Relaxed structures: In6PSb5

In In6PSb5, one Sb atom in 10 (site 4 of 5) was replaced by Si or Sn. All runs used one cell of 24 atoms, in which the atoms and the lattice relaxed.

Si substituting for Sb (site 4 of 5) in In6PSb5 (Pm), 1 in 10, relaxed in PBEsol (VASP):
24
Lattice="0 -8.9893 0 7.7511 -4.4947 0.0018 0.0024 4.4947 11.1111" pbc="T T T"
In 3.956 -11.077 0.163
In 7.602 -8.989 0.179
In 3.956 -6.901 0.163
In 0.033 0 0.205
P 6.466 -11.249 0.899
Si 2.58 -8.989 0.914
P 6.466 -6.729 0.899
Sb 2.609 -4.495 0.88
In 6.47 -11.214 3.452
In 2.578 -8.989 3.47
In 6.47 -6.764 3.452
In 2.544 -4.495 3.66
Sb 5.207 -4.495 4.514
Sb 5.172 -8.989 4.552
Sb 1.275 -6.784 4.643
Sb 1.275 -2.206 4.643
In 5.164 -8.989 7.35
In 5.163 -4.495 7.301
In 1.278 -2.248 7.454
In 1.278 2.248 7.454
Sb 3.911 -6.731 8.42
Sb 3.911 -2.258 8.42
Sb 7.716 -8.989 8.475
Sb 7.704 -4.495 8.46

Sn substituting for Sb (site 4 of 5) in In6PSb5 (Pm), 1 in 10, relaxed in PBEsol (VASP):
24
Lattice="0 -8.9768 0 7.9045 -4.4884 -0.0294 -0.0416 4.4884 11.1494" pbc="T T T"
In 4.14 -11.164 0.06
In 7.759 -8.977 0.116
In 4.14 -6.789 0.06
In 7.796 -4.488 0.145
P 6.598 -11.226 0.886
Sn 2.593 -8.977 0.921
P 6.598 -6.727 0.886
Sb 2.634 -4.488 0.897
In 6.583 -11.213 3.457
In 6.583 -6.74 3.457
In 2.609 -4.488 3.695
In 2.596 0 3.675
Sb 5.269 -8.977 4.511
Sb 5.286 -4.488 4.514
Sb 1.25 -6.734 4.683
Sb 1.25 -2.243 4.683
In 5.278 -8.977 7.303
In 5.25 -4.488 7.323
In 1.269 -2.257 7.508
In 1.269 2.257 7.508
Sb 3.954 -6.748 8.371
Sb 7.82 -4.488 8.437
Sb 3.954 -2.229 8.371
Sb 7.812 -8.977 8.466
